Relaxed structures: ScIrRh6

In ScIrRh6, every Rh atom was replaced by Cu or Ag. Each began in the structure of ScIrRh6, and the atoms and the lattice relaxed within its symmetry.

ScIrCu6 (Fm-3m), relaxed in PBEsol:
{"group": "Fm-3m", "cell": {"a": 7.41}, "sites": [["Cu", "24d", 0, 0.25, 0.25], ["Ir", "4b", 0, 0, 0.5], ["Sc", "4a", 0, 0, 0]]}

ScIrCu6 (Fm-3m), relaxed in r2SCAN+SOC:
{"group": "Fm-3m", "cell": {"a": 7.446}, "sites": [["Cu", "24d", 0, 0.25, 0.25], ["Ir", "4b", 0, 0, 0.5], ["Sc", "4a", 0, 0, 0]]}

ScIrAg6 (Fm-3m), relaxed in PBEsol:
{"group": "Fm-3m", "cell": {"a": 8.107}, "sites": [["Ag", "24d", 0, 0.25, 0.25], ["Ir", "4b", 0, 0, 0.5], ["Sc", "4a", 0, 0, 0]]}

ScIrAg6 (Fm-3m), relaxed in r2SCAN+SOC:
{"group": "Fm-3m", "cell": {"a": 8.187}, "sites": [["Ag", "24d", 0, 0.25, 0.25], ["Ir", "4b", 0, 0, 0.5], ["Sc", "4a", 0, 0, 0]]}

ScIrAg6 (Fm-3m), held on the lattice of ScIrRh6, relaxed in r2SCAN:
{"group": "Fm-3m", "cell": {"a": 7.684}, "sites": [["Ag", "24d", 0, 0.25, 0.25], ["Ir", "4b", 0, 0, 0.5], ["Sc", "4a", 0, 0, 0]]}

ScIrAg6 (Fm-3m), held on the lattice of ScIrRh6, relaxed in PBEsol:
{"group": "Fm-3m", "cell": {"a": 7.642}, "sites": [["Ag", "24d", 0, 0.25, 0.25], ["Ir", "4b", 0, 0, 0.5], ["Sc", "4a", 0, 0, 0]]}

ScIrAg6 (Fm-3m), held on the lattice of ScIrRh6, relaxed in r2SCAN+SOC:
{"group": "Fm-3m", "cell": {"a": 7.686}, "sites": [["Ag", "24d", 0, 0.25, 0.25], ["Ir", "4b", 0, 0, 0.5], ["Sc", "4a", 0, 0, 0]]}
